Tetragonal TaMo2C2 from first principles

TaMo2C2 was derived from TaMo2B2 (P4/mbm) by replacing B by C.

Our DFT code relaxed the cell in r2SCAN, with our DFT code's soft PAW datasets, plane waves to 500 eV, Gaussian smearing of 0.1 eV. That geometry also served for the hybrid HSE06 (our DFT code). A copy was also relaxed with PBEsol (our DFT code).

Computing times, on virtual CPUs of a shared AMD EPYC server
Method | k-points | One run
r2SCAN (our DFT code) | 5×5×9 | 22 s on 1 CPU
r2SCAN (VASP) | 5×5×9 | not given
PBEsol (our DFT code) | 5×5×9 | 14 s on 1 CPU
rSCAN (VASP) | 5×5×9 | not given
TM (VASP) | 5×5×9 | not given
HSE06 (our DFT code) | 5×5×9 | 32 s on 4 CPUs
PBEsol+DMFT (w2dynamics) | 12×6×6 | not given
One run is the wall time to compute the 10-atom cell from scratch, at fixed geometry with those k-points, plus any analysis of its bands, orbitals and charges, which differs between methods. DMFT's k-points and times are for primitive cells, which can have fewer atoms, and one run covers its bands and all the iterations of its loop.

A machine-learned potential finds that this structure, once disturbed, distorts and gains at least 103 meV per atom. The formation energy's elemental references include diamond-cubic C. HSE06 tends to make a metal's bands too wide and its moments too large, so a GGA is often nearer to measurement. The density of states is a broadened average over interpolated bands, and can be 20% or more from the value at the Fermi level itself.

The crystal is tetragonal (P4/mbm). Its primitive cell in POSCAR format:
TaMo2C2
1.0
-6.1556 0 0
0 -6.1556 0
0 0 3.006
C Mo Ta
4 4 2
Direct
0.3425 0.8425 0
0.6575 0.1575 0
0.1575 0.3425 0
0.8425 0.6575 0
0.149 0.649 0.5
0.851 0.351 0.5
0.351 0.149 0.5
0.649 0.851 0.5
0 0 0
0.5 0.5 0

Formation energy (eV/atom): r2SCAN gives 0.161, PBEsol gives 0.125
Volume per atom (Å³): r2SCAN gives 11.39, PBEsol gives 11.17
Bulk modulus (GPa): PBEsol gives 325
Density of states within 0.4 eV of E_F (states/eV per atom): r2SCAN gives 0.55, HSE06 gives 0.45, PBEsol gives 0.56
Shear modulus (GPa): PBEsol gives 51

It has no band gap in r2SCAN. It has none in HSE06 either. The machine-learned potential PET-MAD-S 1.6 disagrees on the shear modulus, giving 92 GPa. Dynamical mean-field theory (PBEsol+DMFT in w2dynamics; U = 3.2 eV and J = 0.53 eV on Mo d) describes the paramagnet at 600 K. Such results depend on U and J. The paramagnet is a Fermi liquid. It has a mass enhancement of 1.1 and no large unscreened d moment.

At 0 K, PBEsol finds no imaginary vibration at the zone centre, though the machine-learned potential PET-MAD-S 1.6 finds it unstable, with imaginary vibration at the zone centre (down to 47i cm⁻¹). In r2SCAN it is unstable against its elements.